Al2NCl (P3m1)

This crystal was derived from Ga2PI (P3m1; itself made from GaSe by substitution) by replacing P by N, then replacing I by Cl, then replacing Ga by Al.

The DFT code relaxed the cell in rVV10, with the DFT code's soft PAW datasets, plane waves to 420 eV, Gaussian smearing of 0.1 eV.

Computing times, on virtual CPUs of a shared Intel Xeon (Granite Rapids) server
Method | k-points | One run
rVV10 | 11×11×1 | 67 s on 1 CPU
r2SCAN | 11×11×1 | 43 s on 1 CPU
HSE06 | 6×6×1 | 2.9 min on 2 CPUs
One run is the wall time to compute the 16-atom cell from scratch, at fixed geometry with those k-points, plus any analysis of its bands, orbitals and charges, which differs between methods.

A machine-learned potential finds that this structure, once disturbed, distorts and gains at least 161 meV per atom. The density of states is a broadened average over interpolated bands, and can be 20% or more from the value at the Fermi level itself. The orbitals' densities at the program's own Fermi level add up to more than the rVV10 density of states. Two such values in three are over 10% too low, and some by half. The geometry comes from the rVV10 functional, which tends to make lattice constants too large, by up to about 3%.

Trigonal, P3m1 (No. 156), with a = 3.167 Å, c = 34.459 Å
N 1a (0, 0, 0.6916), 1c (2/3, 1/3, 0.9356), 1c (2/3, 1/3, 0.0504), 1b (1/3, 2/3, 0.4457)
Al 1b (1/3, 2/3, 0.1940), 1a (0, 0, 0.5456), 1c (2/3, 1/3, 0.6916), 1a (0, 0, 0.0506), 1b (1/3, 2/3, 0.3024), 1c (2/3, 1/3, 0.7917), 1a (0, 0, 0.9353), 1a (0, 0, 0.4453)
Cl 1a (0, 0, 0.3533), 1a (0, 0, 0.1435), 1b (1/3, 2/3, 0.5963), 1a (0, 0, 0.8422)

Property | rVV10
Formation energy (eV/atom) | −0.808
Volume per atom (Å³) | 18.71
Density of states within 0.4 eV of E_F (states/eV per atom) | 0.10

It has no band gap in rVV10, and the states at the Fermi level are mainly Al p, Al s and N p.